Relaxed structures: Al2AsSb

In Al2AsSb, one As atom in 9 was replaced by P or Sn. All runs used one cell of 36 atoms, in which the atoms and the lattice relaxed.

P substituting for As in Al2AsSb (P3m1), 1 in 9, relaxed in PBEsol (VASP):
{"group": "R3m", "cell": {"a": 12.509, "c": 20.609}, "sites": [["Al", "3a", 0, 0, 0.1607], ["Al", "3a", 0, 0, 0.4938], ["Al", "3a", 0, 0, 0.8241], ["Al", "9b", 0.1082, 0.2164, 0.6732], ["Al", "9b", 0.1109, 0.5555, 0.0055], ["Al", "9b", 0.1109, 0.2219, 0.0048], ["Al", "18c", 0, 0.3328, 0.4944], ["As", "3a", 0, 0, 0.041], ["As", "3a", 0, 0, 0.3742], ["As", "18c", 0.0001, 0.3324, 0.7077], ["P", "3a", 0, 0, 0.7079], ["Sb", "9b", 0.1105, 0.2211, 0.8753], ["Sb", "9b", 0.1107, 0.2214, 0.5438], ["Sb", "9b", 0.111, 0.2221, 0.2096]]}

Sn substituting for As in Al2AsSb (P3m1), 1 in 9, relaxed in PBEsol (VASP):
{"group": "R3m", "cell": {"a": 12.58, "c": 20.769}, "sites": [["Al", "3a", 0, 0, 0.1608], ["Al", "3a", 0, 0, 0.495], ["Al", "3a", 0, 0, 0.832], ["Al", "9b", 0.1024, 0.5512, 0.3371], ["Al", "9b", 0.1097, 0.5549, 0.6737], ["Al", "9b", 0.1111, 0.2222, 0.3391], ["Al", "18c", 0.0004, 0.3349, 0.4929], ["As", "3a", 0, 0, 0.0413], ["As", "3a", 0, 0, 0.3751], ["As", "18c", 0.0005, 0.3356, 0.7073], ["Sb", "9b", 0.108, 0.554, 0.208], ["Sb", "9b", 0.1096, 0.5548, 0.5453], ["Sb", "9b", 0.1105, 0.5553, 0.8764], ["Sn", "3a", 0, 0, 0.7064]]}
